Relaxed structures: Ti5PtZn2

In Ti5PtZn2, one Zn atom in 8 was replaced by Ga or In. All runs used one cell of 32 atoms, in which the atoms and the lattice relaxed.

Ti5PtZn2 (C2/m), relaxed in PBEsol:
{"group": "C2/m", "cell": {"a": 5.384, "b": 5.391, "c": 8.811, "beta": 107.77}, "sites": [["Pt", "2b", 0, 0.5, 0], ["Ti", "2a", 0, 0, 0], ["Ti", "8j", 0.1208, 0.25, 0.7419], ["Zn", "4i", 0.2484, 0.5, 0.4968]]}

Ga substituting for Zn in Ti5PtZn2 (C2/m), 1 in 8, relaxed in PBEsol:
32
Lattice="-0.2181 -7.6627 0.0008 7.6627 0.2181 -0.0008 -1.971 -1.971 8.3279" pbc="T T T"
Pt 1.755 -5.689 0.004
Pt 5.584 -5.581 0
Ti 3.72 -3.725 0.001
Pt 1.864 -1.86 0
Ti 7.655 0.211 0
Ti 1.697 -7.607 2.145
Ti 5.528 -7.502 2.147
Ti -0.162 -5.747 2.145
Ti -0.057 -1.917 2.147
Ti 3.669 -5.639 2.162
Ti 1.805 -3.776 2.162
Ti 5.639 -3.669 2.157
Ti 3.775 -1.806 2.157
Zn 1.74 -5.705 4.142
Zn 5.597 -5.597 4.142
Zn 1.848 -1.848 4.142
Zn 5.703 -1.741 4.144
Zn -0.219 -7.664 4.186
Zn 3.614 -7.554 4.186
Zn -0.11 -3.831 4.186
Ga 3.722 -3.722 4.178
Ti 1.695 -7.605 6.178
Ti 5.532 -7.501 6.185
Ti -0.16 -5.75 6.178
Ti 3.668 -5.646 6.172
Ti 1.798 -3.777 6.172
Ti 5.645 -3.67 6.172
Ti -0.057 -1.913 6.185
Ti 3.774 -1.8 6.172
Ti 1.648 -9.52 8.327
Ti -2.076 -5.797 8.327
Pt 3.715 -3.73 8.32

Ga substituting for Zn in Ti5PtZn2 (C2/m), 1 in 8, relaxed in r2SCAN:
32
Lattice="-0.2364 -7.7328 0.0004 7.7328 0.2364 -0.0004 -1.9927 -1.9927 8.3786" pbc="T T T"
Pt 1.761 -5.736 0.002
Pt 5.623 -5.622 0
Ti 3.749 -3.748 0.001
Pt 1.875 -1.873 0
Ti 7.727 0.23 0
Ti 1.698 -7.672 2.157
Ti 5.562 -7.558 2.161
Ti -0.176 -5.799 2.157
Ti 3.69 -5.682 2.173
Ti 1.814 -3.806 2.173
Ti 5.681 -3.691 2.173
Ti -0.062 -1.935 2.161
Ti 3.806 -1.815 2.173
Zn -0.237 -7.733 4.213
Zn 3.63 -7.615 4.214
Zn 1.744 -5.752 4.163
Zn 5.636 -5.636 4.165
Zn -0.119 -3.866 4.214
Ga 3.748 -3.749 4.208
Zn 1.86 -1.86 4.165
Zn 5.751 -1.745 4.167
Ti 1.694 -7.669 6.216
Ti 5.567 -7.558 6.222
Ti -0.172 -5.802 6.216
Ti 3.689 -5.691 6.209
Ti 1.806 -3.807 6.209
Ti 5.689 -3.692 6.21
Ti -0.062 -1.93 6.222
Ti 3.804 -1.808 6.21
Ti -2.111 -5.853 8.378
Pt 3.742 -3.754 8.371
Ti 1.88 -1.874 8.377

Ga substituting for Zn in Ti5PtZn2 (C2/m), 1 in 8, relaxed in HSE06:
32
Lattice="-0.2912 -7.7445 0.0012 7.7445 0.2912 -0.0012 -2.0102 -2.0102 8.407" pbc="T T T"
Pt 1.724 -5.729 0.002
Pt 5.593 -5.59 0.001
Ti 3.726 -3.727 0.003
Pt 1.863 -1.86 0.001
Ti 7.736 0.283 -0.002
Ti 1.648 -7.672 2.127
Ti 5.517 -7.53 2.136
Ti -0.218 -5.805 2.127
Ti -0.076 -1.936 2.136
Ti 3.654 -5.665 2.152
Ti 1.789 -3.799 2.152
Ti 5.657 -3.654 2.15
Ti 3.799 -1.796 2.15
Zn -0.291 -7.744 4.238
Zn 3.583 -7.602 4.237
Zn 1.705 -5.749 4.168
Zn 5.604 -5.604 4.172
Zn -0.148 -3.87 4.237
Ga 3.724 -3.729 4.227
Zn 1.849 -1.85 4.172
Zn 5.747 -1.707 4.173
Ti 1.648 -7.666 6.273
Ti 5.516 -7.528 6.282
Ti -0.213 -5.806 6.273
Ti 3.651 -5.668 6.257
Ti 1.785 -3.802 6.257
Ti 5.664 -3.658 6.256
Ti -0.074 -1.937 6.282
Ti 3.796 -1.79 6.256
Ti 5.589 -5.58 8.406
Pt 3.717 -3.736 8.397
Ti 1.874 -1.865 8.406

In substituting for Zn in Ti5PtZn2 (C2/m), 1 in 8, relaxed in PBEsol:
32
Lattice="0.2185 -7.6908 0.001 7.6908 -0.2185 -0.001 -1.8692 -1.8692 8.3856" pbc="T T T"
Ti 0.234 -7.676 0.008
Pt 5.934 -5.939 0.002
Pt 2.081 -5.828 0.004
Ti 3.937 -3.972 0.003
Pt 1.97 -1.975 0.002
Ti 4.009 -5.91 2.122
Ti 5.912 -3.999 2.108
Ti 2 -3.901 2.122
Ti 3.91 -1.997 2.108
Ti 5.992 -7.85 2.151
Ti 2.13 -7.759 2.166
Ti 0.15 -5.779 2.166
Ti 0.059 -1.917 2.151
Zn 4.063 -7.799 4.217
Zn 0.217 -7.692 4.206
Zn 5.95 -5.951 4.168
Zn 2.045 -5.864 4.172
In 3.956 -3.954 4.215
Zn 0.11 -3.847 4.217
Zn 1.958 -1.959 4.168
Zn 5.865 -2.045 4.162
Ti 2.116 -7.759 6.221
Ti 6.008 -7.845 6.211
Ti 0.15 -5.793 6.221
Ti 0.064 -1.901 6.211
Ti 4.003 -5.929 6.29
Ti 5.935 -3.998 6.281
Ti 1.98 -3.907 6.29
Ti 3.912 -1.975 6.281
Ti 2.173 -9.652 8.383
Ti -1.743 -5.736 8.383
Pt 3.957 -3.952 8.373

In substituting for Zn in Ti5PtZn2 (C2/m), 1 in 8, relaxed in r2SCAN:
32
Lattice="0.2376 -7.7662 0.001 7.7662 -0.2376 -0.001 -1.8833 -1.8833 8.4313" pbc="T T T"
Ti 0.257 -7.746 0.009
Pt 6.004 -6.01 0
Pt 2.113 -5.891 0.004
Ti 3.976 -4.027 0
Pt 1.994 -2 0
Ti 4.059 -5.972 2.133
Ti 5.977 -4.047 2.113
Ti 2.032 -3.945 2.133
Ti 3.957 -2.027 2.113
Ti 6.065 -7.937 2.162
Ti 2.169 -7.845 2.179
Ti 0.159 -5.835 2.179
Ti 0.067 -1.939 2.162
Zn 4.12 -7.884 4.244
Zn 0.236 -7.768 4.226
Zn 6.013 -6.015 4.187
Zn 2.078 -5.926 4.192
In 4.004 -4 4.246
Zn 0.12 -3.884 4.244
Zn 5.926 -2.078 4.182
Zn 1.989 -1.99 4.187
Ti 6.09 -7.929 6.239
Ti 2.149 -7.845 6.246
Ti 0.158 -5.855 6.246
Ti 0.075 -1.914 6.239
Ti 4.052 -6 6.336
Ti 2.004 -3.952 6.336
Ti 6.007 -4.045 6.326
Ti 3.959 -1.997 6.326
Ti 2.212 -9.747 8.431
Ti -1.743 -5.792 8.431
Pt 4.005 -3.998 8.422

In substituting for Zn in Ti5PtZn2 (C2/m), 1 in 8, relaxed in HSE06:
32
Lattice="0.2905 -7.7856 0 7.7856 -0.2905 0 -1.8737 -1.8737 8.4424" pbc="T T T"
Ti 4.156 -7.914 0.003
Ti 0.31 -7.767 0.012
Pt 2.156 -5.92 0.006
Ti 4.005 -4.071 0.001
Ti 0.162 -3.92 0.003
Ti 6.127 -7.999 2.128
Ti 2.229 -7.885 2.138
Ti 4.116 -6 2.106
Ti 0.191 -5.847 2.138
Ti 6.014 -4.083 2.091
Ti 2.076 -3.96 2.106
Ti 3.993 -2.062 2.091
Ti 0.077 -1.949 2.128
Zn 0.29 -7.786 4.227
Zn 6.063 -6.058 4.185
Zn 2.124 -5.952 4.185
Zn 5.956 -2.12 4.186
Zn 2.018 -2.014 4.185
Zn 4.183 -7.929 4.255
In 4.043 -4.033 4.269
Zn 0.147 -3.893 4.255
Ti 6.173 -7.974 6.276
Ti 2.194 -7.888 6.278
Ti 0.188 -5.882 6.278
Ti 0.103 -1.903 6.276
Ti 4.087 -6.051 6.38
Ti 6.064 -4.082 6.381
Ti 2.025 -3.989 6.38
Ti 3.994 -2.012 6.381
Pt 4.179 -7.937 8.441
Pt 4.037 -4.039 8.426
Pt 0.139 -3.897 8.441
